Relaxed structures: PdNiGeSi

Biaxial strain was applied to PdNiGeSi in the (001) plane. Positive strain is tensile. Indices refer to the conventional cell of the ordered crystal (Pm). The atoms and the rest of the lattice relaxed, so that the only stress is the imposed one.

PdNiGeSi (Pm), relaxed in PBE (VASP):
{"group": "Pm", "cell": {"a": 5.662, "b": 3.351, "c": 6.06, "beta": 90.53}, "sites": [["Ge", "1a", 0.1845, 0, 0.4503], ["Ge", "1b", 0.3114, 0.5, 0.9019], ["Ni", "1a", 0.5279, 0, 0.6939], ["Ni", "1a", 0.985, 0, 0.8061], ["Pd", "1b", 0.5082, 0.5, 0.3128], ["Pd", "1b", 0.9884, 0.5, 0.1833], ["Si", "1a", 0.6803, 0, 0.0579], ["Si", "1b", 0.8144, 0.5, 0.5938]]}

PdNiGeSi (Pm), relaxed in r2SCAN (GPAW):
{"group": "Pm", "cell": {"a": 5.5, "b": 3.413, "c": 5.988, "beta": 90.43}, "sites": [["Ge", "1a", 0.1809, 0, 0.4453], ["Ge", "1b", 0.3152, 0.5, 0.9001], ["Ni", "1a", 0.521, 0, 0.6959], ["Ni", "1a", 0.9901, 0, 0.804], ["Pd", "1b", 0.5068, 0.5, 0.3135], ["Pd", "1b", 0.9918, 0.5, 0.1823], ["Si", "1a", 0.6806, 0, 0.0598], ["Si", "1b", 0.8135, 0.5, 0.5991]]}

PdNiGeSi (Pm), +1.5% biaxial strain in the (001) plane, relaxed in PBE (VASP):
{"group": "Pm", "cell": {"a": 5.746, "b": 3.401, "c": 5.971, "beta": 90.44}, "sites": [["Ge", "1a", 0.1864, 0, 0.4477], ["Ge", "1b", 0.3105, 0.5, 0.8995], ["Ni", "1a", 0.5287, 0, 0.694], ["Ni", "1a", 0.9827, 0, 0.8056], ["Pd", "1b", 0.509, 0.5, 0.3136], ["Pd", "1b", 0.9873, 0.5, 0.1833], ["Si", "1a", 0.6808, 0, 0.061], ["Si", "1b", 0.8146, 0.5, 0.5955]]}

PdNiGeSi (Pm), +3% biaxial strain in the (001) plane, relaxed in PBE (VASP):
{"group": "Pm", "cell": {"a": 5.831, "b": 3.451, "c": 5.883, "beta": 90.32}, "sites": [["Ge", "1a", 0.1887, 0, 0.4446], ["Ge", "1b", 0.3094, 0.5, 0.897], ["Ni", "1a", 0.5294, 0, 0.6948], ["Ni", "1a", 0.9802, 0, 0.8043], ["Pd", "1b", 0.51, 0.5, 0.3147], ["Pd", "1b", 0.9862, 0.5, 0.1828], ["Si", "1a", 0.6817, 0, 0.0644], ["Si", "1b", 0.8145, 0.5, 0.5974]]}

PdNiGeSi (Pm), +4.5% biaxial strain in the (001) plane, relaxed in PBE (VASP):
{"group": "Pm", "cell": {"a": 5.789, "b": 3.502, "c": 5.916, "beta": 90.19}, "sites": [["Ge", "1a", 0.4413, 0, 0.1911], ["Ge", "1b", 0.8941, 0.5, 0.3085], ["Ni", "1a", 0.696, 0, 0.53], ["Ni", "1a", 0.8027, 0, 0.9775], ["Pd", "1b", 0.1819, 0.5, 0.9849], ["Pd", "1b", 0.316, 0.5, 0.511], ["Si", "1a", 0.0683, 0, 0.683], ["Si", "1b", 0.5997, 0.5, 0.8142]]}

PdNiGeSi (Pm), +4.5% biaxial strain in the (001) plane, relaxed in r2SCAN (GPAW):
{"group": "Pm", "cell": {"a": 5.72, "b": 3.566, "c": 5.748, "beta": 90.27}, "sites": [["Ge", "1a", 0.4367, 0, 0.1872], ["Ge", "1b", 0.892, 0.5, 0.313], ["Ni", "1a", 0.6972, 0, 0.5215], ["Ni", "1a", 0.8019, 0, 0.981], ["Pd", "1b", 0.1812, 0.5, 0.9899], ["Pd", "1b", 0.3164, 0.5, 0.51], ["Si", "1a", 0.0699, 0, 0.6822], ["Si", "1b", 0.6048, 0.5, 0.8152]]}

PdNiGeSi (Pm), +4.5% biaxial strain in the (001) plane, other dimensions held, relaxed in PBE (VASP):
{"group": "Pm", "cell": {"a": 5.916, "b": 3.502, "c": 6.06, "beta": 90.55}, "sites": [["Ge", "1a", 0.1909, 0, 0.4459], ["Ge", "1b", 0.3072, 0.5, 0.8991], ["Ni", "1a", 0.5278, 0, 0.6983], ["Ni", "1a", 0.9747, 0, 0.8004], ["Pd", "1b", 0.5148, 0.5, 0.3121], ["Pd", "1b", 0.9886, 0.5, 0.1833], ["Si", "1a", 0.6857, 0, 0.0641], ["Si", "1b", 0.8103, 0.5, 0.5968]]}
